Relaxed structures: In5Sc3N8

The amount of Zn in In5Sc3N8 was varied, by putting it in place of one In atom (site 3 of 4) in cells of 32 and 16 atoms. In each cell the atoms and the lattice relaxed.

Zn substituting for In (site 3 of 4) in In5Sc3N8 (Cmm2), 10% Zn, spin-polarized, relaxed in PBEsol (VASP):
32
Lattice="0 6.9187 0 0 0 -6.9433 -9.8435 3.4594 3.4716" pbc="T T T"
N -3.777 6.919 -5.285
In -2.464 1.702 -5.226
N -3.705 3.459 -5.213
In -2.464 5.216 -5.226
N -1.202 1.684 -3.472
In -9.741 3.459 -3.472
In -4.964 3.459 -3.472
N -6.243 5.185 -3.472
N -1.202 5.235 -3.472
Sc -9.8 6.919 -3.472
In -4.966 6.919 -3.472
N -6.243 8.653 -3.472
N -8.575 6.919 -1.786
In -2.464 1.702 -1.717
N -8.54 3.459 -1.665
N -3.705 3.459 -1.731
Sc -7.37 5.206 -1.715
In -2.464 5.216 -1.717
N -3.777 6.919 -1.658
Sc -7.37 8.631 -1.715
N -1.168 1.754 0
Sc -9.799 3.459 0
In -4.984 3.459 0
N -1.168 5.165 0
N -6.189 5.256 0
In -9.807 6.919 0
Zn -4.994 6.919 0
N -6.189 8.581 0
N -8.54 3.459 1.665
Sc -7.37 5.206 1.715
Sc -7.37 8.631 1.715
N -8.575 6.919 1.786

Zn substituting for In (site 3 of 4) in In5Sc3N8 (Cmm2), 20% Zn, spin-polarized, relaxed in PBEsol (VASP):
16
Lattice="0 -3.4357 3.4455 0 3.4357 3.4455 -9.8315 0 0" pbc="T T T"
In -9.76 0 0
Zn -4.981 0 0
N -3.772 0 1.647
Sc -7.328 -1.718 1.723
In -2.492 -1.718 1.723
Sc -7.328 1.718 1.723
In -2.492 1.718 1.723
N -8.535 0 1.785
N -6.168 -1.788 3.445
N -1.199 -1.681 3.445
Sc -9.784 0 3.445
In -4.971 0 3.445
N -1.199 1.681 3.445
N -6.168 1.788 3.445
N -8.535 0 5.106
N -3.772 0 5.244
